Relaxed structures: LaSnSe

Films of LaSnSe with (100) faces were cut to different thicknesses. Each has the bulk's composition, and bare surfaces. Indices refer to the conventional cell of the ordered crystal (I4/mmm). The in-plane lattice was held at the bulk's, and all atoms relaxed.

The (100) surface of LaSnSe (I4/mmm), 4.2 Å film, relaxed in r2SCAN:
12
Lattice="4.2188 0 0 0 19.3184 0 0 0 15.0879" pbc="T T F"
Sn 0 0 5.014
Se 2.109 4.55 5.947
Se 2.109 14.769 5.947
Sn 2.109 0 7.091
La 0 2.973 7.111
La 0 16.345 7.111
La 2.109 6.686 7.977
Sn 0 9.659 7.997
La 2.109 12.632 7.977
Se 0 5.11 9.141
Se 0 14.209 9.141
Sn 2.109 9.659 10.074

The (100) surface of LaSnSe (I4/mmm), 4.2 Å film, relaxed in PBEsol:
12
Lattice="4.1758 0 0 0 18.8454 0 0 0 15.0879" pbc="T T F"
Sn 0 0 4.977
Se 2.088 4.445 5.965
Se 2.088 14.4 5.965
Sn 2.088 0 7.065
La 0 2.877 7.116
La 0 15.968 7.116
La 2.088 6.545 7.972
Sn 0 9.423 8.023
La 2.088 12.3 7.972
Se 0 4.978 9.123
Se 0 13.868 9.123
Sn 2.088 9.423 10.111

The (100) surface of LaSnSe (I4/mmm), 6.3 Å film, relaxed in r2SCAN:
18
Lattice="4.2188 0 0 0 19.3184 0 0 0 17.1759" pbc="T T F"
Sn 0 9.659 6.33
Se 2.109 4.034 6.512
Se 2.109 15.284 6.512
Sn 0 0 6.644
La 2.109 6.942 6.591
La 2.109 12.377 6.591
Sn 2.109 0 8.588
La 0 3.516 8.588
Se 0 6.445 8.588
Sn 2.109 9.659 8.588
Se 0 12.874 8.588
La 0 15.803 8.588
Sn 0 0 10.532
La 2.109 6.942 10.585
La 2.109 12.377 10.585
Se 2.109 4.034 10.664
Se 2.109 15.284 10.664
Sn 0 9.659 10.845

The (100) surface of LaSnSe (I4/mmm), 6.3 Å film, relaxed in PBEsol:
18
Lattice="4.1758 0 0 0 18.8454 0 0 0 17.1759" pbc="T T F"
Sn 0 9.423 6.355
Se 2.088 3.86 6.532
Se 2.088 14.986 6.532
Sn 0 0 6.633
La 2.088 6.736 6.606
La 2.088 12.11 6.606
Sn 2.088 0 8.588
La 0 3.37 8.588
Se 0 6.296 8.588
Sn 2.088 9.423 8.588
Se 0 12.55 8.588
La 0 15.475 8.588
Sn 0 0 10.543
Se 2.088 3.86 10.644
La 2.088 6.736 10.57
La 2.088 12.11 10.57
Se 2.088 14.986 10.644
Sn 0 9.423 10.821

The (100) surface of LaSnSe (I4/mmm), 8.4 Å film, relaxed in r2SCAN:
24
Lattice="4.2188 0 0 0 19.3184 0 0 0 19.2638" pbc="T T F"
Sn 0 0 6.029
Se 2.109 4.231 6.244
Se 2.109 15.087 6.244
Sn 0 9.659 6.796
La 2.109 7.013 7.093
La 2.109 12.305 7.093
Sn 2.109 0 7.976
La 0 3.209 8.014
La 0 16.11 8.014
Se 0 6.154 8.968
Se 0 13.165 8.968
Sn 2.109 9.659 9.189
Sn 0 0 10.075
Se 2.109 3.505 10.296
Se 2.109 15.813 10.296
La 2.109 6.45 11.25
Sn 0 9.659 11.288
La 2.109 12.868 11.25
La 0 2.646 12.171
La 0 16.673 12.171
Sn 2.109 0 12.468
Se 0 5.428 13.02
Se 0 13.89 13.02
Sn 2.109 9.659 13.235

The (100) surface of LaSnSe (I4/mmm), 8.4 Å film, relaxed in PBEsol:
24
Lattice="4.1758 0 0 0 18.8454 0 0 0 19.2638" pbc="T T F"
Sn 0 0 6.027
Se 2.088 4.061 6.279
Se 2.088 14.784 6.279
Sn 0 9.423 6.816
La 2.088 6.817 7.077
La 2.088 12.028 7.077
Sn 2.088 0 8
La 0 3.1 8.07
La 0 15.745 8.07
Se 0 6.027 8.96
Se 0 12.819 8.96
Sn 2.088 9.423 9.155
Sn 0 0 10.109
Se 2.088 3.396 10.304
Se 2.088 15.449 10.304
La 2.088 6.323 11.194
La 2.088 12.523 11.194
Sn 0 9.423 11.264
La 0 2.605 12.187
La 0 16.24 12.187
Sn 2.088 0 12.447
Se 0 5.362 12.985
Se 0 13.484 12.985
Sn 2.088 9.423 13.236
